Li6MgCl8 (Fm-3m)

The starting structure is that of Li6MgBr8 (Fm-3m), with Br replaced by Cl.

Structure relaxed by PBEsol in the program Quantum ESPRESSO. Also run on that structure: the hybrid HSE06@PBE (GPAW). Relaxed separately: the machine-learned potential PET-MAD-S 1.6 and MS2 (VASP).

Computing times, on virtual CPUs of a shared server
Method | k-points | One run
PBEsol (Quantum ESPRESSO) | 4×4×4 | 2.5 min on 2 CPUs
MS2 (VASP) | 4×4×4 | not given
HSE06@PBE (GPAW) | 3×3×3 | not given
PET-MAD-S 1.6 | n/a | under 1 s on 1 CPU
One run is the wall time to compute the 15-atom cell from scratch, at fixed geometry with those k-points, plus any analysis of its bands, orbitals and charges, which differs between methods.

Property | Method and value
Band gap (eV) | PBEsol gives 6.03, HSE06@PBE gives 7.56, MS2 gives 7.03
Formation energy (eV/atom) | PBEsol gives −1.899, PET-MAD-S 1.6 gives −2.100, MS2 gives −1.941
Volume per atom (Å³) | PBEsol gives 17.54, PET-MAD-S 1.6 gives 18.08, MS2 gives 17.71
Bulk modulus (GPa) | PET-MAD-S 1.6 gives 31

In PBEsol the gap is direct; the valence edge is mainly Cl p.

At 0 K, PET-MAD-S 1.6 finds no imaginary vibration at the zone centre.

{"space_group": "Fm-3m (No. 225)", "abc_angstrom": [10.171, 10.171, 10.171], "angles": [90, 90, 90], "sites": [["Li", "24d", 0, 0.25, 0.25], ["Mg", "4a", 0, 0, 0], ["Cl", "8c", 0.25, 0.25, 0.25], ["Cl", "24e", 0, 0, 0.2436]]}

Li has 6 Cl at 2.54 Å; Mg has 6 Cl at 2.48 Å.